Relaxed structures: Zn6S3Se2Te

In Zn6S3Se2Te, every Zn atom was replaced by Cd or Hg. Each began in the structure of Zn6S3Se2Te, and the atoms and the lattice relaxed within its symmetry.

Zn6S3Se2Te (P3m1), relaxed in PBE (Quantum ESPRESSO):
{"group": "P3m1", "cell": {"a": 4.003, "c": 19.633}, "sites": [["S", "1a", 0, 0, 0.7058], ["S", "1c", "2/3", "1/3", 0.0316], ["S", "1c", "2/3", "1/3", 0.5493], ["Se", "1b", "1/3", "2/3", 0.3871], ["Se", "1b", "1/3", "2/3", 0.8695], ["Te", "1a", 0, 0, 0.2082], ["Zn", "1a", 0, 0, 0.3434], ["Zn", "1a", 0, 0, 0.8257], ["Zn", "1b", "1/3", "2/3", 0.5135], ["Zn", "1b", "1/3", "2/3", 0.9959], ["Zn", "1c", "2/3", "1/3", 0.1506], ["Zn", "1c", "2/3", "1/3", 0.6696]]}

Cd6S3Se2Te (P3m1), relaxed in PBE (Quantum ESPRESSO):
{"group": "P3m1", "cell": {"a": 4.336, "c": 21.344}, "sites": [["Cd", "1a", 0, 0, 0.3434], ["Cd", "1a", 0, 0, 0.8258], ["Cd", "1b", "1/3", "2/3", 0.5132], ["Cd", "1b", "1/3", "2/3", 0.9954], ["Cd", "1c", "2/3", "1/3", 0.151], ["Cd", "1c", "2/3", "1/3", 0.6695], ["S", "1a", 0, 0, 0.7054], ["S", "1c", "2/3", "1/3", 0.0316], ["S", "1c", "2/3", "1/3", 0.5487], ["Se", "1b", "1/3", "2/3", 0.387], ["Se", "1b", "1/3", "2/3", 0.8698], ["Te", "1a", 0, 0, 0.2092]]}

Cd6S3Se2Te (P3m1), relaxed in rev-vdW-DF2 (CP2K):
{"group": "P3m1", "cell": {"a": 4.323, "c": 21.276}, "sites": [["Cd", "1a", 0, 0, 0.3436], ["Cd", "1a", 0, 0, 0.8255], ["Cd", "1b", "1/3", "2/3", 0.5141], ["Cd", "1b", "1/3", "2/3", 0.9953], ["Cd", "1c", "2/3", "1/3", 0.1503], ["Cd", "1c", "2/3", "1/3", 0.67], ["S", "1a", 0, 0, 0.705], ["S", "1c", "2/3", "1/3", 0.0307], ["S", "1c", "2/3", "1/3", 0.549], ["Se", "1b", "1/3", "2/3", 0.3877], ["Se", "1b", "1/3", "2/3", 0.8695], ["Te", "1a", 0, 0, 0.2093]]}

Hg6S3Se2Te (P3m1), relaxed in PBE (Quantum ESPRESSO):
{"group": "P3m1", "cell": {"a": 4.377, "c": 21.541}, "sites": [["Hg", "1a", 0, 0, 0.3422], ["Hg", "1a", 0, 0, 0.8259], ["Hg", "1b", "1/3", "2/3", 0.5127], ["Hg", "1b", "1/3", "2/3", 0.9957], ["Hg", "1c", "2/3", "1/3", 0.1512], ["Hg", "1c", "2/3", "1/3", 0.6695], ["S", "1a", 0, 0, 0.7057], ["S", "1c", "2/3", "1/3", 0.0326], ["S", "1c", "2/3", "1/3", 0.5485], ["Se", "1b", "1/3", "2/3", 0.3865], ["Se", "1b", "1/3", "2/3", 0.8702], ["Te", "1a", 0, 0, 0.2092]]}

Hg6S3Se2Te (P3m1), relaxed in rev-vdW-DF2 (CP2K):
{"group": "P3m1", "cell": {"a": 4.37, "c": 21.534}, "sites": [["Hg", "1a", 0, 0, 0.343], ["Hg", "1a", 0, 0, 0.8252], ["Hg", "1b", "1/3", "2/3", 0.514], ["Hg", "1b", "1/3", "2/3", 0.9956], ["Hg", "1c", "2/3", "1/3", 0.1501], ["Hg", "1c", "2/3", "1/3", 0.6698], ["S", "1a", 0, 0, 0.705], ["S", "1c", "2/3", "1/3", 0.0314], ["S", "1c", "2/3", "1/3", 0.5487], ["Se", "1b", "1/3", "2/3", 0.3876], ["Se", "1b", "1/3", "2/3", 0.8699], ["Te", "1a", 0, 0, 0.2096]]}
